Relaxed structures: Ni3TeO6

In Ni3TeO6, one Ni atom in 12 (site 3 of 3) was replaced by Li or Fe. All runs used one cell of 40 atoms, in which the atoms and the lattice relaxed.

Ni3TeO6 (R3), spin-polarized, relaxed in PBE (VASP):
{"group": "R3", "cell": {"a": 5.143, "c": 13.959}, "sites": [["Ni", "3a", 0, 0, 0.4892], ["Ni", "3a", 0, 0, 0.7827], ["Ni", "3a", 0, 0, 0.9842], ["O", "9b", 0.0108, 0.6951, 0.889], ["O", "9b", 0.0348, 0.366, 0.0517], ["Te", "3a", 0, 0, 0.2904]]}

Li substituting for Ni (site 3 of 3) in Ni3TeO6 (R3), 1 in 12, spin-polarized, relaxed in PBE (VASP):
{"group": "R3", "cell": {"a": 10.255, "c": 13.943}, "sites": [["Li", "3a", 0, 0, 0.5064], ["Ni", "3a", 0, 0, 0.7821], ["Ni", "3a", 0, 0, 0.9844], ["Ni", "9b", 0.0006, 0.5, 0.9817], ["Ni", "9b", 0.1671, 0.3352, 0.8228], ["Ni", "9b", 0.1673, 0.8299, 0.1152], ["O", "9b", 0.0004, 0.3498, 0.3854], ["O", "9b", 0.0057, 0.8484, 0.3822], ["O", "9b", 0.0141, 0.174, 0.2232], ["O", "9b", 0.0143, 0.6732, 0.2204], ["O", "9b", 0.0159, 0.832, 0.717], ["O", "9b", 0.1567, 0.004, 0.8889], ["O", "9b", 0.1572, 0.48, 0.2235], ["O", "9b", 0.1674, 0.6839, 0.718], ["Te", "3a", 0, 0, 0.2965], ["Te", "9b", 0.1652, 0.3335, 0.6232]]}

Fe substituting for Ni (site 3 of 3) in Ni3TeO6 (R3), 1 in 12, spin-polarized, relaxed in PBE (VASP):
{"group": "R3", "cell": {"a": 10.304, "c": 14.005}, "sites": [["Fe", "3a", 0, 0, 0.4949], ["Ni", "3a", 0, 0, 0.7833], ["Ni", "3a", 0, 0, 0.9839], ["Ni", "9b", 0, 0.5006, 0.7824], ["Ni", "9b", 0.0002, 0.5001, 0.4893], ["Ni", "9b", 0.1667, 0.3334, 0.3172], ["O", "9b", 0.0013, 0.3504, 0.385], ["O", "9b", 0.0014, 0.8515, 0.384], ["O", "9b", 0.0143, 0.1765, 0.222], ["O", "9b", 0.0146, 0.6764, 0.2218], ["O", "9b", 0.0158, 0.8321, 0.7183], ["O", "9b", 0.1566, 0.0041, 0.8888], ["O", "9b", 0.1626, 0.4872, 0.2218], ["O", "9b", 0.1683, 0.6832, 0.719], ["Te", "3a", 0, 0, 0.289], ["Te", "9b", 0.167, 0.8315, 0.6246]]}
